Relaxed structures: ZrPd5Ag2

Films of ZrPd5Ag2 with (100) faces were cut to different thicknesses. Each has the bulk's composition, and bare surfaces. Indices refer to the conventional cell of the ordered crystal (I4/mmm). On the tetragonal axes of the simpler crystal in which Zr and Pd aren't told apart, (100) is of the type {110}. The in-plane lattice was held at the bulk's, and all atoms relaxed.

The (100) surface of ZrPd5Ag2 (I4/mmm), 4.0 Å film, relaxed in r2SCAN:
16
Lattice="15.5317 0 0 0 4.0671 0 0 0 15.0149" pbc="T T F"
Pd 0 2.034 6.426
Ag 3.915 2.034 6.447
Ag 11.617 2.034 6.447
Pd 1.969 0 6.494
Pd 13.562 0 6.494
Pd 5.884 0 6.617
Pd 9.648 0 6.617
Zr 7.766 2.034 6.859
Zr 0 0 8.156
Pd 1.882 2.034 8.398
Pd 13.65 2.034 8.398
Pd 5.796 2.034 8.521
Pd 9.735 2.034 8.521
Ag 3.851 0 8.568
Pd 7.766 0 8.588
Ag 11.681 0 8.568

The (100) surface of ZrPd5Ag2 (I4/mmm), 4.0 Å film, relaxed in PBEsol:
16
Lattice="15.4007 0 0 0 4.03 0 0 0 15.0149" pbc="T T F"
Pd 1.947 0 6.522
Pd 13.454 0 6.522
Pd 0 2.015 6.479
Ag 3.878 2.015 6.463
Ag 11.523 2.015 6.463
Pd 5.814 0 6.609
Pd 9.586 0 6.609
Zr 7.7 2.015 6.808
Zr 0 0 8.207
Pd 1.886 2.015 8.406
Pd 13.515 2.015 8.406
Pd 7.7 0 8.536
Pd 5.754 2.015 8.492
Pd 9.647 2.015 8.492
Ag 3.822 0 8.552
Ag 11.578 0 8.552

The (100) surface of ZrPd5Ag2 (I4/mmm), 6.0 Å film, relaxed in r2SCAN:
24
Lattice="15.5317 0 0 0 4.0671 0 0 0 17.0298" pbc="T T F"
Ag 3.874 2.034 6.394
Ag 11.658 2.034 6.394
Pd 5.909 0 6.533
Pd 9.623 0 6.533
Pd 1.882 0 6.576
Pd 13.65 0 6.576
Pd 0 2.034 6.618
Zr 7.766 2.034 6.621
Zr 0 0 8.515
Ag 3.897 0 8.515
Pd 7.766 0 8.515
Ag 11.635 0 8.515
Pd 2.009 2.034 8.515
Pd 5.846 2.034 8.515
Pd 9.686 2.034 8.515
Pd 13.523 2.034 8.515
Pd 0 2.034 10.412
Zr 7.766 2.034 10.409
Pd 1.882 0 10.454
Pd 5.909 0 10.497
Pd 9.623 0 10.497
Pd 13.65 0 10.454
Ag 3.874 2.034 10.636
Ag 11.658 2.034 10.636

The (100) surface of ZrPd5Ag2 (I4/mmm), 6.0 Å film, relaxed in PBEsol:
24
Lattice="15.4007 0 0 0 4.03 0 0 0 17.0298" pbc="T T F"
Ag 3.845 2.015 6.427
Ag 11.556 2.015 6.427
Pd 1.867 0 6.597
Pd 5.846 0 6.558
Pd 9.554 0 6.558
Pd 13.534 0 6.597
Pd 0 2.015 6.619
Zr 7.7 2.015 6.621
Zr 0 0 8.515
Ag 3.86 0 8.515
Pd 7.7 0 8.515
Ag 11.541 0 8.515
Pd 1.986 2.015 8.515
Pd 5.795 2.015 8.515
Pd 9.606 2.015 8.515
Pd 13.415 2.015 8.515
Pd 1.867 0 10.433
Pd 13.534 0 10.433
Pd 0 2.015 10.41
Zr 7.7 2.015 10.409
Pd 5.846 0 10.472
Pd 9.554 0 10.472
Ag 3.845 2.015 10.603
Ag 11.556 2.015 10.603

The (100) surface of ZrPd5Ag2 (I4/mmm), 8.1 Å film, relaxed in r2SCAN:
32
Lattice="15.5317 0 0 0 4.0671 0 0 0 19.0447" pbc="T T F"
Ag 3.897 2.034 6.397
Ag 11.635 2.034 6.397
Pd 1.926 0 6.54
Pd 5.935 0 6.536
Pd 9.596 0 6.536
Pd 13.606 0 6.54
Pd 0 2.034 6.563
Zr 7.766 2.034 6.682
Zr 0 0 8.406
Ag 3.915 0 8.46
Ag 11.617 0 8.46
Pd 1.957 2.034 8.491
Pd 5.856 2.034 8.53
Pd 9.676 2.034 8.53
Pd 13.575 2.034 8.491
Pd 7.766 0 8.562
Pd 1.91 0 10.515
Pd 13.621 0 10.515
Pd 0 2.034 10.483
Pd 5.809 0 10.554
Pd 9.723 0 10.554
Ag 3.851 2.034 10.584
Zr 7.766 2.034 10.639
Ag 11.681 2.034 10.584
Zr 0 0 12.363
Pd 7.766 0 12.482
Pd 1.83 2.034 12.509
Pd 5.84 2.034 12.504
Pd 9.692 2.034 12.504
Pd 13.701 2.034 12.509
Ag 3.869 0 12.648
Ag 11.663 0 12.648

The (100) surface of ZrPd5Ag2 (I4/mmm), 8.1 Å film, relaxed in PBEsol:
32
Lattice="15.4007 0 0 0 4.03 0 0 0 19.0447" pbc="T T F"
Ag 3.865 2.015 6.439
Ag 11.535 2.015 6.439
Pd 1.912 0 6.569
Pd 5.868 0 6.567
Pd 9.533 0 6.567
Pd 13.489 0 6.569
Pd 0 2.015 6.594
Zr 7.7 2.015 6.68
Zr 0 0 8.43
Ag 3.873 0 8.478
Ag 11.527 0 8.478
Pd 1.943 2.015 8.503
Pd 5.801 2.015 8.532
Pd 9.6 2.015 8.532
Pd 13.458 2.015 8.503
Pd 7.7 0 8.556
Pd 1.9 0 10.513
Pd 5.758 0 10.541
Pd 9.643 0 10.541
Pd 13.501 0 10.513
Pd 0 2.015 10.489
Ag 3.827 2.015 10.567
Zr 7.7 2.015 10.615
Ag 11.574 2.015 10.567
Zr 0 0 12.365
Pd 7.7 0 12.451
Pd 1.832 2.015 12.478
Pd 5.788 2.015 12.475
Pd 9.613 2.015 12.475
Pd 13.568 2.015 12.478
Ag 3.835 0 12.606
Ag 11.566 0 12.606

The (100) surface of ZrPd5Ag2 (I4/mmm), 10.1 Å film, relaxed in r2SCAN:
40
Lattice="15.5317 0 0 0 4.0671 0 0 0 21.0596" pbc="T T F"
Ag 3.875 2.034 6.382
Ag 11.656 2.034 6.382
Pd 5.918 0 6.502
Pd 9.613 0 6.502
Pd 1.906 0 6.552
Pd 13.626 0 6.552
Pd 0 2.034 6.592
Zr 7.766 2.034 6.626
Zr 0 0 8.456
Ag 3.903 0 8.459
Pd 7.766 0 8.509
Ag 11.629 0 8.459
Pd 1.946 2.034 8.506
Pd 5.851 2.034 8.488
Pd 9.681 2.034 8.488
Pd 13.586 2.034 8.506
Pd 1.896 0 10.53
Pd 5.852 0 10.53
Pd 9.68 0 10.53
Pd 13.636 0 10.53
Pd 0 2.034 10.53
Ag 3.858 2.034 10.53
Zr 7.766 2.034 10.53
Ag 11.674 2.034 10.53
Zr 0 0 12.604
Ag 3.903 0 12.6
Pd 7.766 0 12.55
Ag 11.629 0 12.6
Pd 1.946 2.034 12.553
Pd 5.851 2.034 12.572
Pd 9.681 2.034 12.572
Pd 13.586 2.034 12.553
Zr 7.766 2.034 14.434
Pd 1.906 0 14.508
Pd 13.626 0 14.508
Pd 0 2.034 14.468
Pd 5.918 0 14.557
Pd 9.613 0 14.557
Ag 3.875 2.034 14.678
Ag 11.656 2.034 14.678

The (100) surface of ZrPd5Ag2 (I4/mmm), 10.1 Å film, relaxed in PBEsol:
40
Lattice="15.4007 0 0 0 4.03 0 0 0 21.0596" pbc="T T F"
Ag 3.846 2.015 6.434
Ag 11.555 2.015 6.434
Pd 5.853 0 6.546
Pd 9.548 0 6.546
Pd 1.891 0 6.588
Pd 13.51 0 6.588
Pd 0 2.015 6.624
Zr 7.7 2.015 6.643
Zr 0 0 8.481
Ag 3.865 0 8.484
Pd 7.7 0 8.522
Ag 11.536 0 8.484
Pd 1.935 2.015 8.524
Pd 5.797 2.015 8.505
Pd 9.603 2.015 8.505
Pd 13.466 2.015 8.524
Pd 1.893 0 10.53
Pd 5.798 0 10.53
Pd 9.602 0 10.53
Pd 13.507 0 10.53
Pd 0 2.015 10.53
Ag 3.835 2.015 10.53
Zr 7.7 2.015 10.53
Ag 11.566 2.015 10.53
Pd 7.7 0 12.538
Pd 1.935 2.015 12.535
Pd 13.466 2.015 12.535
Zr 0 0 12.578
Ag 3.865 0 12.575
Ag 11.536 0 12.575
Pd 5.797 2.015 12.554
Pd 9.603 2.015 12.554
Pd 0 2.015 14.435
Zr 7.7 2.015 14.417
Pd 1.891 0 14.471
Pd 5.853 0 14.514
Pd 9.548 0 14.514
Pd 13.51 0 14.471
Ag 3.846 2.015 14.626
Ag 11.555 2.015 14.626
